Crystal record: SrNaN (I4mm)

This crystal was built from SrHN (I4mm) by replacing H by Na.

HSE06: hybrid DFT (VASP), gave the structure
r2SCAN: meta-GGA DFT (VASP), relaxed for itself
RPA@r2SCAN: random-phase approximation (VASP), at the HSE06 geometry

Computing times, on virtual CPUs of a shared Intel Xeon server
Method | k-points | One run
HSE06 (VASP) | 6×6×6 | not given
r2SCAN (VASP) | 10×10×10 | not given
SCAN (VASP) | 10×10×10 | not given
TASK (GPAW) | 10×10×10 | 4.4 min on 2 CPUs
r2SCANh (VASP) | 4×4×4 | not given
RPA@r2SCAN (VASP) | n/a | not given
One run is the wall time to compute the 3-atom cell from scratch, at fixed geometry with those k-points, plus any analysis of its bands, orbitals and charges, which differs between methods. Semilocal runs correct the energies, forces and stresses of HSE06 (VASP) and r2SCANh (VASP) for a coarse k-mesh, and a single run's time leaves them out. The RPA's time for a cell covers about twenty starts of its program, on the primitive cell and several k-meshes, which count as one run.

The cell's proportions changed by 29% as it relaxed. A machine-learned potential finds that this structure, once disturbed, distorts and gains at least 421 meV per atom. The RPA's numerical error is about 5 meV per atom in a crystal with a clear gap and 15 in one without, or at times three times that, so it doesn't resolve smaller differences.

{"space_group": "I4mm (No. 107)", "abc_angstrom": [3.733, 3.733, 7.504], "angles": [90, 90, 90], "sites": [["Na", "2a", 0, 0, 0.6556], ["N", "2a", 0, 0, 0.341], ["Sr", "2a", 0, 0, 0.9843]]}

At 0 K, PBEsol in the program Quantum ESPRESSO finds it unstable, with imaginary vibration at the zone centre (down to 77i cm⁻¹). In HSE06 it is unstable against its elements.

Property | Method and value
Band gap (eV) | HSE06 gives 1.01, r2SCAN gives 0.73
Formation energy (eV/atom) | HSE06 gives 0.358, r2SCAN gives 0.148, RPA@r2SCAN gives 0.212
Volume per atom (Å³) | HSE06 gives 17.43, r2SCAN gives 17.31
Harmonic-mean electron mass (m_e) | r2SCAN gives 0.180
Harmonic-mean hole mass (m_e) | r2SCAN gives 0.69

In HSE06 the gap is indirect; the valence edge is mainly N p; the conduction edge is mainly Na s, N s and Sr s. TASK in the program GPAW disagrees on the band gap, giving 1.91 eV. Local-orbital WC in the program SIESTA disagrees on the band gap, giving 0.13 eV.